Orthorhombic TaNbW6 from first principles

TaNbW6 was derived from TaNbW6 (P4/mmm) by rearranging the Nb and Ta atoms into a pattern of space group Cmmm.

r2SCAN: meta-GGA DFT (VASP), gave the structure
PET-OMAD-S: machine-learned potential, relaxed for itself

Computing times, on virtual CPUs of a shared Intel Xeon server
Method | k-points | One run
r2SCAN (VASP) | 5×5×5 | not given
r2SCAN (GPAW) | 5×5×5 | 67 min on 8 CPUs
PET-OMAD-S | n/a | under 1 s on 1 CPU
One run is the wall time to compute the 24-atom cell from scratch, at fixed geometry with those k-points, plus any analysis of its bands, orbitals and charges, which differs between methods.

The density of states is a broadened average over interpolated bands, and can be 20% or more from the value at the Fermi level itself.

Property | r2SCAN | PET-OMAD-S
Formation energy (eV/atom) | −0.078 | −0.055
Volume per atom (Å³) | 16.36 | 16.09
Bulk modulus (GPa) | n/a | 262
Density of states within 0.4 eV of E_F (states/eV per atom) | 0.39 | n/a

It has no band gap in r2SCAN, and the states at the Fermi level are mainly W d.

At 0 K, PET-OMAD-S finds no imaginary vibration at the zone centre.

data_TaNbW6
_symmetry_space_group_name_H-M 'Cmmm'
_symmetry_Int_Tables_number 65
_cell_length_a 6.395
_cell_length_b 19.184
_cell_length_c 6.399
_cell_angle_alpha 90
_cell_angle_beta 90
_cell_angle_gamma 90
loop_
_atom_site_label
_atom_site_fract_x
_atom_site_fract_y
_atom_site_fract_z
Nb1 0 0.3333 0.5
Ta1 0 0 0.5
Ta2 0 0.1666 0
Nb2 0 0.5 0
W1 0 0.1663 0.5
W2 0 0.5 0.5
W3 0 0.3329 0
W4 0 0 0
W5 0.2506 0.0833 0.2499
W6 0.25 0.25 0.2506